Crystal record: CoPdCu4Zn6 (I4/mmm)

This crystal was derived from NiCu2Zn3 (P4/mmm) by replacing 50% of the Ni by Pd in an ordered pattern, then replacing Ni by Co.

We optimised the atoms and lattice with plane-wave r2SCAN, keeping the symmetry. For comparison we relaxed it with the hybrid HSE06, PBEsol and the machine-learned potential PET-OMat-S.

Computing times, on virtual CPUs of a shared AMD EPYC server
Method | k-points | One run
r2SCAN | 7×7×7 | 75 s on 1 CPU
PBEsol | 7×7×7 | 44 s on 1 CPU
r2SCAN+rVV10 | 7×7×7 | 48 s on 1 CPU
HISS | 7×7×7 | 48 s on 12 CPUs
HSE06 | 7×7×7 | 54 s on 12 CPUs
PET-OMat-S | n/a | under 1 s on 1 CPU
PBEsol+DMFT (w2dynamics) | 8×8×8 | not given
One run is the wall time to compute the 12-atom cell from scratch, at fixed geometry with those k-points, plus any analysis of its bands, orbitals and charges, which differs between methods. DMFT's k-points and times are for primitive cells, which can have fewer atoms, and one run covers its bands and all the iterations of its loop.

The properties listed below are for a state with no moment on Co. HSE06 tends to make a metal's bands too wide and its moments too large, so a GGA is often nearer to measurement. The density of states is a broadened average over interpolated bands, and can be 20% or more from the value at the Fermi level itself.

Property | r2SCAN | HSE06 | PBEsol | PET-OMat-S
Formation energy (eV/atom) | −0.126 | −0.125 | −0.144 | −0.135
Volume per atom (Å³) | 12.54 | 13.00 | 12.40 | 13.10
Bulk modulus (GPa) | n/a | n/a | 147 | 119
Density of states within 0.4 eV of E_F (states/eV per atom) | 0.33 | 0.23 | 0.37 | n/a
Highest phonon at Γ (cm⁻¹) | n/a | n/a | 245 | 227

It has no band gap in r2SCAN. It has none in HISS or HSE06 either. Dynamical mean-field theory (PBEsol+DMFT in w2dynamics; U = 7.3 eV and J = 0.88 eV on Co d) describes the paramagnet at 600 K. Such results depend on U and J. The paramagnet is a Fermi liquid. It has a mass enhancement of 1.2 and no large unscreened d moment.

At 0 K, PBEsol finds no imaginary vibration at the zone centre.

The crystal is tetragonal (I4/mmm). Its primitive cell in extended XYZ format, in Å:
12
Lattice="-2.8727 2.8727 0 -2.8727 -2.8727 0 2.8727 0 9.1158" pbc="T T T"
Pd 0 0 0
Co -2.873 0 0
Cu 0 0 3.062
Cu -2.873 0 3.017
Cu 0 0 6.098
Cu -2.873 0 6.054
Zn -1.436 -1.436 4.558
Zn -1.436 1.436 4.558
Zn -1.436 -1.436 1.538
Zn -1.436 1.436 1.538
Zn -1.436 -1.436 7.578
Zn -1.436 1.436 7.578